Relaxed structures: CdZnO2

The outermost plane of Cd on both faces of a (11-20) film of CdZnO2 was replaced by Mg, Sn or Hg. The film has 20 atoms in its cell. They relaxed, at the in-plane lattice that an earlier step gave it.

A (11-20) film of CdZnO2, about 8 Å thick (on the ordered crystal's own axes), relaxed in PBEsol (VASP):
20
Lattice="5.6369 0 0 0 5.8533 0 0 0 19.7595" pbc="T T F"
O 0.917 2.826 6.294
Cd 5.535 4.655 6.517
O 3.464 4.879 6.694
Zn 2.634 3.202 6.921
Cd 5.621 1.934 8.063
O 0.857 5.803 8.104
Zn 2.814 0.065 8.216
O 3.414 1.978 8.248
O 0.831 2.877 9.88
Zn 2.796 2.983 9.88
O 3.381 4.91 9.88
Cd 5.594 4.885 9.88
Zn 2.814 0.065 11.543
O 3.414 1.978 11.512
Cd 5.621 1.934 11.697
O 0.857 5.803 11.656
Zn 2.634 3.202 12.838
O 3.464 4.879 13.065
Cd 5.535 4.655 13.243
O 0.917 2.826 13.465

A (11-20) film of CdZnO2, about 8 Å thick (on the ordered crystal's own axes), with Mg for the outermost Cd, relaxed in PBEsol (VASP):
20
Lattice="5.6369 0 0 0 5.8533 0 0 0 20.1705" pbc="T T F"
O 0.848 3.046 6.638
Mg 5.566 4.684 6.925
O 3.678 4.78 7.028
Zn 2.62 3.233 7.167
O 0.825 5.773 8.245
Cd 5.589 1.922 8.269
Zn 2.804 0.016 8.406
O 3.374 1.927 8.451
O 0.8 2.871 10.085
Zn 2.775 2.94 10.085
O 3.352 4.873 10.085
Cd 5.581 4.892 10.085
O 3.374 1.927 11.719
Zn 2.804 0.016 11.765
Cd 5.589 1.922 11.901
O 0.825 5.773 11.926
Zn 2.62 3.233 13.004
O 3.678 4.78 13.143
Mg 5.566 4.684 13.246
O 0.848 3.046 13.533

A (11-20) film of CdZnO2, about 8 Å thick (on the ordered crystal's own axes), with Sn for the outermost Cd, relaxed in PBEsol (VASP):
20
Lattice="5.6369 0 0 0 5.8533 0 0 0 20.1705" pbc="T T F"
Sn 0.042 5.018 6.365
O 0.841 3.131 6.694
Zn 2.636 3.173 7.205
O 3.798 4.656 7.167
O 0.791 5.756 8.241
Cd 5.542 1.953 8.257
Zn 2.781 5.805 8.433
O 3.339 1.852 8.461
O 0.757 2.83 10.085
Zn 2.721 2.878 10.085
O 3.295 4.801 10.085
Cd 5.528 4.849 10.085
O 3.339 1.852 11.709
Zn 2.781 5.805 11.737
Cd 5.542 1.953 11.914
O 0.791 5.756 11.929
Zn 2.636 3.173 12.966
O 3.798 4.656 13.004
O 0.841 3.131 13.476
Sn 0.042 5.018 13.806

A (11-20) film of CdZnO2, about 8 Å thick (on the ordered crystal's own axes), with Hg for the outermost Cd, relaxed in PBEsol (VASP):
20
Lattice="5.6369 0 0 0 5.8533 0 0 0 20.1705" pbc="T T F"
O 1.01 2.789 6.517
Hg 5.287 4.294 6.643
O 3.433 5.095 6.861
Zn 2.632 3.389 7.196
Cd 0.025 1.781 8.285
O 0.899 5.685 8.293
O 3.456 2.098 8.444
Zn 2.8 0.201 8.474
O 0.866 2.795 10.085
Zn 2.816 3.071 10.085
Cd 0.009 4.815 10.085
O 3.427 4.993 10.085
Zn 2.8 0.201 11.697
O 3.456 2.098 11.726
Cd 0.025 1.781 11.885
O 0.899 5.685 11.878
Zn 2.632 3.389 12.975
O 3.433 5.095 13.31
Hg 5.287 4.294 13.527
O 1.01 2.789 13.653
